Relaxed structures: Sc6Se5S

One point defect at a time was put into Sc6Se5S: Sc vacancy (site 2 of 2); Sc-on-Se antisite (site 2 of 3); S interstitial. The perfect cell has 36 atoms. Its lattice was held, and the atoms relaxed.

Sc6Se5S (C2/m), relaxed in PBEsol:
{"group": "C2/m", "cell": {"a": 6.574, "b": 11.383, "c": 6.561, "beta": 109.25}, "sites": [["S", "2d", 0, 0.5, 0.5], ["Sc", "4i", 0.2245, 0.5, 0.2654], ["Sc", "8j", 0.2271, 0.3481, 0.7295], ["Se", "2a", 0, 0, 0], ["Se", "4g", 0, 0.326, 0], ["Se", "4h", 0, 0.1652, 0.5]]}

A neutral Sc vacancy (site 2 of 2) in Sc6Se5S (C2/m), 36-atom cell, relaxed in r2SCAN:
35
Lattice="-1.1368 -5.768 -6.2719 -1.1368 5.768 -6.2719 8.8514 0 -6.2755" pbc="T T T"
Se 5.477 -1.919 -15.679
Se 5.491 1.898 -15.669
Sc 3.163 -1.748 -14.234
Sc 6.777 -0.032 -14.175
Se 4.38 -3.789 -12.545
Se 4.391 -0.001 -12.547
Se 1.081 1.931 -12.503
Se 4.399 3.777 -12.539
Se 7.71 5.751 -12.528
Sc -1.132 1.913 -10.989
Sc -1.063 -1.79 -10.863
Sc 5.623 -1.77 -10.855
Sc 2.025 -0.026 -10.874
Sc 5.607 1.748 -10.855
Se 3.287 -1.921 -9.401
S -0.059 0.034 -9.438
S 6.634 0.007 -9.402
Se 3.292 1.919 -9.409
Se -0.026 3.829 -9.379
Sc 4.275 -3.989 -7.967
Sc 7.64 -1.757 -7.966
Sc 4.577 -0.029 -7.956
Sc 1.254 -5.732 -7.946
Sc 1.017 1.735 -7.91
Sc 7.682 1.773 -7.933
Se -1.12 -1.967 -6.315
Se 2.206 -0.011 -6.273
Se -1.13 1.974 -6.268
Se 2.187 3.793 -6.277
Sc 3.384 -1.744 -4.618
Sc -0.188 -0.04 -4.608
Sc 6.431 0.001 -4.59
Sc 3.374 1.781 -4.581
S 4.405 0.008 -3.143
Se 1.09 1.918 -3.137

A neutral Sc vacancy (site 2 of 2) in Sc6Se5S (C2/m), 36-atom cell, relaxed in PBEsol:
35
Lattice="-1.1244 -5.6913 -6.1938 -1.1244 5.6913 -6.1938 8.7365 0 -6.194" pbc="T T T"
Se 5.402 -1.89 -15.479
Se 5.412 1.871 -15.471
Sc 3.125 -1.742 -14.055
Sc 6.669 -0.027 -13.984
Se 4.316 -3.724 -12.387
Se 4.33 -0.004 -12.387
Se 4.339 3.711 -12.382
Se 7.605 5.676 -12.368
Sc 2.008 -0.014 -10.762
Sc -1.112 1.875 -10.823
Sc -1.064 -1.781 -10.733
Sc 5.537 -1.77 -10.728
Sc 5.524 1.741 -10.719
Se -0.034 -3.778 -9.268
Se 3.216 -1.893 -9.268
S -0.045 0.007 -9.302
S 6.547 0.005 -9.284
Se 3.247 1.89 -9.295
Se -0.029 3.787 -9.262
Sc 4.23 -3.922 -7.861
Sc 7.55 -1.75 -7.861
Sc 1.216 -5.664 -7.829
Sc 4.497 -0.026 -7.839
Sc 1.009 1.738 -7.815
Sc 7.587 1.769 -7.822
Se 2.173 -3.754 -6.174
Se -1.082 -1.945 -6.242
Se 2.162 -0.033 -6.211
Se -1.118 1.962 -6.19
Se 2.16 3.729 -6.197
Sc 3.329 -1.744 -4.564
Sc -0.16 -0.029 -4.56
Sc 6.368 0 -4.548
Sc 3.318 1.763 -4.535
S 4.347 0.006 -3.105

A neutral Sc-on-Se antisite (site 2 of 3) in Sc6Se5S (C2/m), 36-atom cell, relaxed in r2SCAN:
36
Lattice="-1.1368 -5.768 -6.2719 -1.1368 5.768 -6.2719 8.8514 0 -6.2755" pbc="T T T"
Se 5.665 -1.883 -15.84
S 2.174 0.006 -15.589
Sc 3.549 -1.617 -14.342
Sc 6.748 0.003 -14.204
Sc 3.182 1.805 -14.173
Sc 0.104 -0.109 -14.051
Se 4.2 -3.667 -12.472
Se 7.67 -1.957 -12.509
Se 4.425 0.069 -12.497
Se 7.592 1.973 -12.537
Se 4.337 3.832 -12.501
Sc 1.971 -0.201 -11.095
Sc 5.289 -5.711 -10.885
Sc -1.082 1.758 -10.883
Sc 5.571 -1.706 -10.804
Sc 5.528 1.812 -10.785
Sc 2.234 -3.953 -10.52
S -0.079 -0.13 -9.522
Se 6.604 -3.816 -9.404
S 6.577 0.056 -9.371
Se -0.097 -3.878 -9.259
Se 3.292 -1.838 -9.296
Se 3.193 1.985 -9.29
Sc 0.655 1.732 -8.069
Sc 0.97 -1.722 -7.858
Sc 7.573 -1.709 -7.938
Sc 4.585 0.059 -7.894
Sc 7.554 1.799 -7.894
Sc 2.625 3.023 -6.745
Se 8.792 0.005 -6.254
Se 2.198 -3.725 -6.227
Se 2.14 0.23 -6.224
Sc 0.315 3.822 -4.92
Sc -0.266 0.043 -4.56
Sc 3.371 -1.695 -4.535
Se 1.007 -1.88 -3.167

A neutral Sc-on-Se antisite (site 2 of 3) in Sc6Se5S (C2/m), 36-atom cell, relaxed in PBEsol:
36
Lattice="-1.1244 -5.6913 -6.1938 -1.1244 5.6913 -6.1938 8.7365 0 -6.194" pbc="T T T"
S 2.151 -0.038 -15.371
Sc 3.559 -1.656 -14.2
Sc 6.638 -0.013 -14.023
Sc 3.149 1.789 -14.002
Sc 0.071 -0.082 -13.882
Se 7.574 -1.949 -12.353
Se 4.349 0.042 -12.352
Se 7.477 1.961 -12.38
Se 4.279 3.753 -12.353
Se 4.126 -3.613 -12.305
Sc -0.834 -1.904 -11.021
Sc 1.988 -0.05 -10.835
Sc -1.068 1.739 -10.762
Sc 5.486 -1.708 -10.679
Sc 5.414 1.788 -10.658
Sc 2.206 -3.942 -10.369
Se 6.748 3.82 -9.495
S -0.092 -0.123 -9.397
Se 6.523 -3.779 -9.296
S 6.484 0.052 -9.256
Se 3.245 -1.825 -9.195
Se -0.106 -3.821 -9.139
Se 3.123 1.971 -9.14
Sc 0.631 1.717 -7.978
Sc 0.978 -1.696 -7.77
Sc 7.482 -1.71 -7.841
Sc 4.498 0.049 -7.78
Sc 7.446 1.788 -7.777
Sc 2.632 3.005 -6.598
Se 2.17 -3.66 -6.162
Se 8.682 -0.005 -6.177
Se 2.11 0.258 -6.151
Sc 6.346 0.052 -4.576
Sc 3.306 -1.682 -4.512
Sc -0.25 0.048 -4.527
Se 0.993 -1.843 -3.129

A neutral S interstitial in Sc6Se5S (C2/m), 36-atom cell, relaxed in r2SCAN:
37
Lattice="-1.1368 -5.768 -6.2719 -1.1368 5.768 -6.2719 8.8514 0 -6.2755" pbc="T T T"
Se 5.483 -1.951 -15.643
S 2.156 0.019 -15.623
Sc 6.721 0.063 -14.273
Sc 3.208 -1.738 -14.199
Sc 3.23 1.753 -14.206
Se 4.438 -3.79 -12.564
Se 7.652 1.993 -12.6
Se 7.504 -1.737 -12.506
Se 4.401 -0.002 -12.517
Se 4.385 3.765 -12.526
Se 7.372 5.6 -12.412
Se 1.518 1.949 -12.216
Sc -1.017 1.805 -11.036
Sc -1.132 -1.634 -10.91
Sc 5.568 1.774 -10.855
Sc 5.509 -1.726 -10.785
Sc 2.059 -0.077 -10.776
Sc 2.33 4.029 -10.798
Sc 5.255 5.717 -10.814
Se 6.621 -3.836 -9.49
S 6.601 0.046 -9.361
S -0.069 0.086 -9.443
Se 3.25 -1.987 -9.328
Se 3.332 1.906 -9.305
Sc 7.574 -1.799 -7.989
Sc 0.876 -1.739 -8.038
Sc 4.564 -0.045 -7.889
Sc 0.985 1.784 -7.922
Sc 7.826 1.776 -7.942
Sc 1.306 5.616 -7.944
S 0.201 -3.929 -7.211
Se 2.18 -0.078 -6.301
Se 2.219 3.786 -6.265
Sc -0.274 -0.01 -4.623
Sc 3.476 1.718 -4.64
Se 1.033 1.999 -3.672
Se 1.067 -1.921 -3.157

A neutral S interstitial in Sc6Se5S (C2/m), 36-atom cell, relaxed in PBEsol:
37
Lattice="-1.1244 -5.6913 -6.1938 -1.1244 5.6913 -6.1938 8.7365 0 -6.194" pbc="T T T"
Se 5.404 -1.916 -15.451
S 2.12 0.013 -15.408
Sc 6.61 0.072 -14.082
Sc 3.169 -1.741 -14.011
Sc 3.223 1.735 -14.031
Se 4.398 -3.731 -12.41
Se 7.38 -1.753 -12.355
Se 4.341 -0.008 -12.355
Se 7.556 1.986 -12.427
Se 4.326 3.702 -12.363
Se 7.293 5.557 -12.288
Se 1.503 1.907 -12.079
Sc -1.014 1.817 -10.914
Sc -1.141 -1.605 -10.783
Sc 5.487 1.765 -10.72
Sc 2.287 3.963 -10.651
Sc 5.188 5.633 -10.684
Sc 5.401 -1.716 -10.634
Sc 2.048 -0.092 -10.639
Se 6.541 -3.79 -9.395
S -0.086 0.116 -9.344
Se 3.187 -1.973 -9.175
S 6.509 0.043 -9.244
Se 3.28 1.874 -9.193
Sc 7.479 -1.791 -7.892
Sc 0.836 -1.664 -7.937
Sc 7.741 1.773 -7.871
Sc 4.485 -0.046 -7.77
Sc 0.976 1.78 -7.819
Sc 1.277 5.499 -7.792
S 0.239 -3.854 -7.146
Se 2.144 -0.073 -6.203
Se 2.203 3.691 -6.154
Sc -0.263 -0.025 -4.589
Sc 3.44 1.703 -4.58
Se 1.013 1.974 -3.624
Se 1.051 -1.894 -3.119
